Relaxed structures: HfZr3S8

In HfZr3S8 at 5 GPa, every Zr atom was replaced by Ti, Nb or Sn. Each began in the structure of HfZr3S8, and the atoms and the lattice relaxed at 5 GPa within its symmetry.

HfTi3S8 (P4/mmm), at 5 GPa, spin-polarized, relaxed in PBEsol (VASP):
{"group": "P4/mmm", "cell": {"a": 4.169, "c": 11.792}, "sites": [["Hf", "1c", 0.5, 0.5, 0], ["S", "4i", 0, 0.5, 0.1309], ["S", "4i", 0, 0.5, 0.3772], ["Ti", "1d", 0.5, 0.5, 0.5], ["Ti", "2g", 0, 0, 0.2544]]}

HfNb3S8 (P4/mmm), at 5 GPa, relaxed in PBEsol (VASP):
{"group": "P4/mmm", "cell": {"a": 4.21, "c": 11.821}, "sites": [["Hf", "1c", 0.5, 0.5, 0], ["Nb", "1d", 0.5, 0.5, 0.5], ["Nb", "2g", 0, 0, 0.2526], ["S", "4i", 0, 0.5, 0.1299], ["S", "4i", 0, 0.5, 0.3766]]}

HfSn3S8 (P4/mmm), at 5 GPa, relaxed in PBEsol (VASP):
{"group": "P4/mmm", "cell": {"a": 4.291, "c": 12.994}, "sites": [["Hf", "1c", 0.5, 0.5, 0], ["S", "4i", 0, 0.5, 0.1136], ["S", "4i", 0, 0.5, 0.3708], ["Sn", "1d", 0.5, 0.5, 0.5], ["Sn", "2g", 0, 0, 0.24]]}
